WV5N3 (P3m1)

This crystal was modelled from WMo5N3 (P3m1; itself made from Mo2N by substitution) by replacing Mo by V.

The geometry is from r2SCAN (our DFT code, 500 eV cutoff) under symmetry constraints. Values from the hybrid HSE06 (our DFT code), PBEsol (our DFT code) and the machine-learned potential MACE-MPA-0 follow a separate relaxation.

Computing times, on virtual CPUs of a shared AMD EPYC server
Method | k-points | One run
r2SCAN (our DFT code) | 13×13×2 | 47 s on 1 CPU
r2SCAN (VASP) | 13×13×2 | not given
PBEsol (our DFT code) | 13×13×2 | 18 s on 1 CPU
r2SCAN+SOC (our DFT code) | 13×13×2 | 72 s on 1 CPU
HSE06 (our DFT code) | 12×12×2 | 52 s on 4 CPUs
MACE-MPA-0 | n/a | under 1 s on 1 CPU
One run is the wall time to compute the 9-atom cell from scratch, at fixed geometry with those k-points, plus any analysis of its bands, orbitals and charges, which differs between methods.

A machine-learned potential finds that this structure, once disturbed, distorts and gains at least 54 meV per atom. HSE06 tends to make a metal's bands too wide and its moments too large, so a GGA is often nearer to measurement. The density of states is a broadened average over interpolated bands, and can be 20% or more from the value at the Fermi level itself.

Formation energy (eV/atom): r2SCAN gives −0.813, HSE06 gives −0.770, PBEsol gives −0.848, MACE-MPA-0 gives −0.725
Volume per atom (Å³): r2SCAN gives 10.72, HSE06 gives 10.50, PBEsol gives 10.56, MACE-MPA-0 gives 10.70
Density of states at E_F (states/eV per atom): r2SCAN gives 0.64, HSE06 gives 0.42, PBEsol gives 0.69
Highest phonon at Γ (cm⁻¹): PBEsol gives 651, MACE-MPA-0 gives 514

It has no band gap in r2SCAN, and the states at the Fermi level are mainly V d. It has none in HSE06 either. VdW-DF2 in the program VASP disagrees on the volume per atom, giving 11.51 Å³.

At 0 K, PBEsol finds it unstable against strain.

The crystal is trigonal, P3m1 (No. 156), with a = 2.827 Å, c = 13.942 Å. Its sites are N 1a (0, 0, 0.0033), 1c (2/3, 1/3, 0.3275), 1b (1/3, 2/3, 0.6724); V 1a (0, 0, 0.2463), 1a (0, 0, 0.7612), 1c (2/3, 1/3, 0.0842), 1b (1/3, 2/3, 0.9220), 1b (1/3, 2/3, 0.4087); W 1c (2/3, 1/3, 0.5744).